Relaxed structures: YScCS

In YScCS, one C atom in 13 was replaced by N or Si. All runs used one cell of 52 atoms, in which the atoms and the lattice relaxed.

YScCS (R3m), relaxed in r2SCAN+rVV10:
{"group": "R3m", "cell": {"a": 3.582, "c": 18.351}, "sites": [["C", "3a", 0, 0, 0.7402], ["S", "3a", 0, 0, 0.2308], ["Sc", "3a", 0, 0, 0.4732], ["Y", "3a", 0, 0, 0.0001]]}

N substituting for C in YScCS (R3m), 1 in 13, relaxed in r2SCAN:
{"group": "R3", "cell": {"a": 12.923, "c": 18.361}, "sites": [["C", "9b", 0.0284, 0.4376, 0.4648], ["C", "9b", 0.0515, 0.8716, 0.1315], ["C", "9b", 0.1051, 0.7436, 0.4649], ["C", "9b", 0.1796, 0.052, 0.4647], ["N", "3a", 0, 0, 0.7999], ["S", "3a", 0, 0, 0.3073], ["S", "9b", 0.0254, 0.4361, 0.9745], ["S", "9b", 0.051, 0.8724, 0.6418], ["S", "9b", 0.1023, 0.7441, 0.9738], ["S", "9b", 0.1792, 0.0511, 0.9738], ["Sc", "3a", 0, 0, 0.0653], ["Sc", "9b", 0.0251, 0.4367, 0.7319], ["Sc", "9b", 0.0512, 0.8724, 0.3986], ["Sc", "9b", 0.1025, 0.744, 0.7317], ["Sc", "9b", 0.1822, 0.052, 0.7324], ["Y", "3a", 0, 0, 0.5386], ["Y", "9b", 0.0261, 0.436, 0.2056], ["Y", "9b", 0.0511, 0.8723, 0.8712], ["Y", "9b", 0.1022, 0.7433, 0.2051], ["Y", "9b", 0.1795, 0.0513, 0.205]]}

N substituting for C in YScCS (R3m), 1 in 13, relaxed in PBEsol:
{"group": "R3", "cell": {"a": 12.782, "c": 18.138}, "sites": [["C", "9b", 0.0282, 0.4375, 0.7723], ["C", "9b", 0.0515, 0.8716, 0.439], ["C", "9b", 0.1049, 0.7435, 0.7724], ["C", "9b", 0.1796, 0.0519, 0.7722], ["N", "3a", 0, 0, 0.107], ["S", "3a", 0, 0, 0.6152], ["S", "9b", 0.0254, 0.4361, 0.2822], ["S", "9b", 0.051, 0.8723, 0.9495], ["S", "9b", 0.1024, 0.7441, 0.2817], ["S", "9b", 0.1792, 0.0511, 0.2817], ["Sc", "3a", 0, 0, 0.3725], ["Sc", "9b", 0.0251, 0.4364, 0.0391], ["Sc", "9b", 0.0511, 0.8722, 0.7057], ["Sc", "9b", 0.1026, 0.744, 0.0389], ["Sc", "9b", 0.1813, 0.0518, 0.0397], ["Y", "3a", 0, 0, 0.8469], ["Y", "9b", 0.0261, 0.4361, 0.5138], ["Y", "9b", 0.0511, 0.8724, 0.1794], ["Y", "9b", 0.1022, 0.7434, 0.5134], ["Y", "9b", 0.1796, 0.0513, 0.5133]]}

N substituting for C in YScCS (R3m), 1 in 13, relaxed in r2SCAN+rVV10:
{"group": "R3", "cell": {"a": 12.889, "c": 18.309}, "sites": [["C", "9b", 0.0281, 0.5898, 0.5608], ["C", "9b", 0.0519, 0.1796, 0.2276], ["C", "9b", 0.1042, 0.3617, 0.5609], ["C", "9b", 0.1799, 0.1284, 0.5608], ["N", "3a", 0, 0, 0.8927], ["S", "3a", 0, 0, 0.3849], ["S", "9b", 0.0249, 0.5892, 0.0518], ["S", "9b", 0.0511, 0.1792, 0.7184], ["S", "9b", 0.1028, 0.3587, 0.0512], ["S", "9b", 0.1786, 0.1277, 0.0505], ["Sc", "3a", 0, 0, 0.6271], ["Sc", "9b", 0.0252, 0.5893, 0.294], ["Sc", "9b", 0.0519, 0.1818, 0.96], ["Sc", "9b", 0.1032, 0.3584, 0.2938], ["Sc", "9b", 0.1788, 0.1277, 0.2938], ["Y", "3a", 0, 0, 0.1536], ["Y", "9b", 0.0255, 0.59, 0.8204], ["Y", "9b", 0.0513, 0.1795, 0.4872], ["Y", "9b", 0.1027, 0.3595, 0.8199], ["Y", "9b", 0.1788, 0.1277, 0.821]]}

Si substituting for C in YScCS (R3m), 1 in 13, relaxed in r2SCAN:
{"group": "R3", "cell": {"a": 13.05, "c": 18.467}, "sites": [["C", "9b", 0.0212, 0.5882, 0.7914], ["C", "9b", 0.051, 0.1787, 0.4571], ["C", "9b", 0.0986, 0.3545, 0.7917], ["C", "9b", 0.1794, 0.1283, 0.7921], ["S", "3a", 0, 0, 0.6154], ["S", "9b", 0.0298, 0.5929, 0.281], ["S", "9b", 0.0513, 0.1798, 0.9486], ["S", "9b", 0.1038, 0.3647, 0.2836], ["S", "9b", 0.1807, 0.1293, 0.2825], ["Sc", "3a", 0, 0, 0.8589], ["Sc", "9b", 0.026, 0.5902, 0.5243], ["Sc", "9b", 0.0565, 0.1968, 0.1951], ["Sc", "9b", 0.1045, 0.3603, 0.5238], ["Sc", "9b", 0.1765, 0.1269, 0.5228], ["Si", "3a", 0, 0, 0.1281], ["Y", "3a", 0, 0, 0.3831], ["Y", "9b", 0.0265, 0.5885, 0.0515], ["Y", "9b", 0.0507, 0.1773, 0.7193], ["Y", "9b", 0.1029, 0.3591, 0.0513], ["Y", "9b", 0.191, 0.1364, 0.047]]}

Si substituting for C in YScCS (R3m), 1 in 13, relaxed in PBEsol:
{"group": "R3", "cell": {"a": 12.899, "c": 18.229}, "sites": [["C", "9b", 0.0219, 0.4327, 0.7722], ["C", "9b", 0.0514, 0.8718, 0.4385], ["C", "9b", 0.1002, 0.745, 0.7725], ["C", "9b", 0.1788, 0.0512, 0.7734], ["S", "3a", 0, 0, 0.6154], ["S", "9b", 0.0321, 0.4373, 0.2805], ["S", "9b", 0.0513, 0.8711, 0.9486], ["S", "9b", 0.1036, 0.74, 0.2834], ["S", "9b", 0.1798, 0.0513, 0.2822], ["Sc", "3a", 0, 0, 0.3714], ["Sc", "9b", 0.0266, 0.438, 0.0396], ["Sc", "9b", 0.0502, 0.8737, 0.7073], ["Sc", "9b", 0.1023, 0.7433, 0.0394], ["Sc", "9b", 0.1926, 0.4695, 0.7014], ["Si", "3a", 0, 0, 0.1023], ["Y", "3a", 0, 0, 0.8482], ["Y", "9b", 0.0256, 0.436, 0.5135], ["Y", "9b", 0.0545, 0.8634, 0.1849], ["Y", "9b", 0.1047, 0.745, 0.5133], ["Y", "9b", 0.1773, 0.0511, 0.512]]}

Si substituting for C in YScCS (R3m), 1 in 13, relaxed in r2SCAN+rVV10:
{"group": "R3", "cell": {"a": 13.018, "c": 18.411}, "sites": [["C", "9b", 0.0212, 0.432, 0.7724], ["C", "9b", 0.0511, 0.8717, 0.4386], ["C", "9b", 0.0997, 0.7451, 0.7726], ["C", "9b", 0.1787, 0.0509, 0.7736], ["S", "3a", 0, 0, 0.6154], ["S", "9b", 0.0315, 0.4371, 0.2805], ["S", "9b", 0.0514, 0.8708, 0.9483], ["S", "9b", 0.1036, 0.7403, 0.2832], ["S", "9b", 0.1798, 0.0513, 0.2822], ["Sc", "3a", 0, 0, 0.3718], ["Sc", "9b", 0.0269, 0.4378, 0.0401], ["Sc", "9b", 0.0498, 0.8732, 0.7078], ["Sc", "9b", 0.1024, 0.7432, 0.0397], ["Sc", "9b", 0.1931, 0.4699, 0.7022], ["Si", "3a", 0, 0, 0.1027], ["Y", "3a", 0, 0, 0.8478], ["Y", "9b", 0.0257, 0.4362, 0.5129], ["Y", "9b", 0.0546, 0.8636, 0.1839], ["Y", "9b", 0.1047, 0.7449, 0.5127], ["Y", "9b", 0.1773, 0.0508, 0.5116]]}
